MoReSe4 (C2/m)

The starting structure is that of MoSe2 (P6_3/mmc), with 1/2 of the Mo replaced by Re in one ordered arrangement.

How was it computed?
PBE+D3(BJ): plane-wave DFT (VASP), gave the structure
r2SCAN+rVV10: meta-GGA DFT (VASP), relaxed for itself

Computing times, on virtual CPUs of a shared server
Method | k-points | Work | Runs | Total CPU time
PBE+D3(BJ) (VASP) | 5×9×1 or 9×5×9 | 3 cells of 6 to 12 atoms, relaxed | 22 | 2.4 h
r2SCAN+rVV10 (VASP) | 5×9×1 or 9×5×9 | 2 cells of 12 atoms, relaxed | 14 | 15 h
This crystal was computed as one of a series. A total includes any relaxation, mostly from another method's geometry, and further runs for band edges, spin states, other properties or references, whose cells and meshes can differ.

The density of states is a broadened average over interpolated bands, and can be 20% or more from the value at the Fermi level itself.

Where are the atoms?
data_MoReSe4
_symmetry_space_group_name_H-M 'C2/m'
_symmetry_Int_Tables_number 12
_cell_length_a 26.111
_cell_length_b 3.23
_cell_length_c 5.67
_cell_angle_alpha 90
_cell_angle_beta 102.22
_cell_angle_gamma 90
loop_
_atom_site_label
_atom_site_fract_x
_atom_site_fract_y
_atom_site_fract_z
Se1 0.5617 0 0.2274
Se2 0.3118 0 0.6478
Se3 0.0555 0 0.7256
Se4 0.8056 0 0.1407
Mo1 0.3749 0 0.0641
Re1 0.1247 0 0.482

What does the calculation predict?
Method | Formation energy (eV/atom) | Volume per atom (Å³) | Density of states within 0.4 eV of E_F (states/eV per atom)
PBE+D3(BJ) | −0.406 | 19.47 | 0.39
r2SCAN+rVV10 | −0.458 | 20.51 | 0.39

It has no band gap in PBE+D3(BJ), and the states at the Fermi level are mainly Re d and Mo d.